Crystal record: HfZr5In8 (Cmmm)

HfZr5In8 was derived from Hf3In4 (P4/mbm) by replacing 83.3% of the Hf by Zr in an ordered pattern.

How was it computed?
Structure relaxed by r2SCAN in the program VASP. Relaxed separately: PBEsol (VASP) and the machine-learned potential PET-MAD-S 1.6.

Computing times, on virtual CPUs of a shared Intel Xeon server
Method | k-points | One run
r2SCAN (VASP) | 3×3×10 | not given
r2SCAN (GPAW) | 3×3×10 | 6 min on 8 CPUs
PBEsol (VASP) | 3×3×10 | not given
PET-MAD-S 1.6 | n/a | under 1 s on 1 CPU
One run is the wall time to compute the 14-atom cell from scratch, at fixed geometry with those k-points, plus any analysis of its bands, orbitals and charges, which differs between methods.

The density of states is a broadened average over interpolated bands, and can be 20% or more from the value at the Fermi level itself.

Where are the atoms?
data_HfZr5In8
_symmetry_space_group_name_H-M 'Cmmm'
_symmetry_Int_Tables_number 65
_cell_length_a 14.373
_cell_length_b 14.497
_cell_length_c 3.188
_cell_angle_alpha 90
_cell_angle_beta 90
_cell_angle_gamma 90
loop_
_atom_site_label
_atom_site_fract_x
_atom_site_fract_y
_atom_site_fract_z
In1 0.3313 0.1273 0.5
In2 0.1267 0.1681 0.5
Zr1 0 0.5 0.5
Hf1 0 0 0.5
Zr2 0 0.3023 0
Zr3 0.1955 0 0

What does the calculation predict?
Property | Method and value
Formation energy (eV/atom) | r2SCAN gives −0.228, PBEsol gives −0.182, PET-MAD-S 1.6 gives −0.236
Volume per atom (Å³) | r2SCAN gives 23.72, PBEsol gives 23.02, PET-MAD-S 1.6 gives 23.54
Bulk modulus (GPa) | PET-MAD-S 1.6 gives 81
Density of states within 0.4 eV of E_F (states/eV per atom) | r2SCAN gives 0.63, PBEsol gives 0.69

It has no band gap in r2SCAN.

What is known of its stability?
At 0 K, PET-MAD-S 1.6 finds it unstable, with imaginary vibration in a supercell of 56 atoms (down to 33i cm⁻¹). Its r2SCAN energy of mixing from Hf3In4 and Zr3In4 in the P4/mbm structure is −5 meV/atom.